Relaxed structures: ScAu2In

Films of ScAu2In with (110) faces were cut to different thicknesses. Each has the bulk's composition, and bare surfaces. The in-plane lattice was held at the bulk's, and all atoms relaxed.

ScAu2In (Fm-3m), relaxed in r2SCAN (VASP):
{"group": "Fm-3m", "cell": {"a": 6.745}, "sites": [["Au", "8c", 0.25, 0.25, 0.25], ["In", "4a", 0, 0, 0], ["Sc", "4b", 0, 0, 0.5]]}

The (110) surface of ScAu2In (Fm-3m), 4.7 Å film, relaxed in r2SCAN (VASP):
8
Lattice="4.7694 0 0 0 6.7449 0 0 0 15.3642" pbc="T T F"
In 2.385 3.372 6.283
Au 0 1.529 6.368
Au 0 5.216 6.368
Sc 2.385 0 6.93
Sc 0 3.372 8.434
Au 2.385 1.844 8.996
Au 2.385 4.901 8.996
In 0 0 9.081

The (110) surface of ScAu2In (Fm-3m), 4.7 Å film, relaxed in PBEsol (VASP):
8
Lattice="4.7278 0 0 0 6.6861 0 0 0 15.3642" pbc="T T F"
In 2.364 3.343 6.321
Au 0 1.522 6.405
Au 0 5.164 6.405
Sc 2.364 0 6.902
Sc 0 3.343 8.462
In 0 0 9.043
Au 2.364 1.821 8.96
Au 2.364 4.865 8.96

The (110) surface of ScAu2In (Fm-3m), 7.1 Å film, relaxed in r2SCAN (VASP):
12
Lattice="4.7694 0 0 0 6.7449 0 0 0 17.7283" pbc="T T F"
In 2.385 3.372 6.262
Au 0 1.669 6.495
Au 0 5.076 6.495
Sc 2.385 0 6.646
In 0 0 8.864
Au 2.385 1.81 8.864
Sc 0 3.372 8.864
Au 2.385 4.934 8.864
Sc 2.385 0 11.082
Au 0 1.669 11.233
Au 0 5.076 11.233
In 2.385 3.372 11.467

The (110) surface of ScAu2In (Fm-3m), 7.1 Å film, relaxed in PBEsol (VASP):
12
Lattice="4.7278 0 0 0 6.6861 0 0 0 17.7283" pbc="T T F"
In 2.364 3.343 6.304
Au 0 1.655 6.523
Au 0 5.031 6.523
Sc 2.364 0 6.652
In 0 0 8.864
Au 2.364 1.783 8.864
Sc 0 3.343 8.864
Au 2.364 4.903 8.864
Sc 2.364 0 11.076
Au 0 1.655 11.205
Au 0 5.031 11.205
In 2.364 3.343 11.424

The (110) surface of ScAu2In (Fm-3m), 9.5 Å film, relaxed in r2SCAN (VASP):
16
Lattice="4.7694 0 0 0 6.7449 0 0 0 20.0925" pbc="T T F"
In 2.385 3.372 6.321
Sc 2.385 0 6.516
Au 0 1.616 6.502
Au 0 5.129 6.502
Au 2.385 1.693 8.807
Sc 0 3.372 8.835
Au 2.385 5.052 8.807
In 0 0 8.925
In 2.385 3.372 11.167
Sc 2.385 0 11.258
Au 0 1.679 11.285
Au 0 5.065 11.285
Au 2.385 1.756 13.59
Sc 0 3.372 13.577
Au 2.385 4.988 13.59
In 0 0 13.772

The (110) surface of ScAu2In (Fm-3m), 9.5 Å film, relaxed in PBEsol (VASP):
16
Lattice="4.7278 0 0 0 6.6861 0 0 0 20.0925" pbc="T T F"
In 2.364 3.343 6.356
Sc 2.364 0 6.525
Au 0 1.603 6.558
Au 0 5.083 6.558
Au 2.364 1.671 8.798
Au 2.364 5.015 8.798
Sc 0 3.343 8.862
In 0 0 8.954
In 2.364 3.343 11.139
Sc 2.364 0 11.23
Au 0 1.672 11.294
Au 0 5.015 11.294
Au 2.364 1.74 13.534
Au 2.364 4.947 13.534
Sc 0 3.343 13.568
In 0 0 13.737
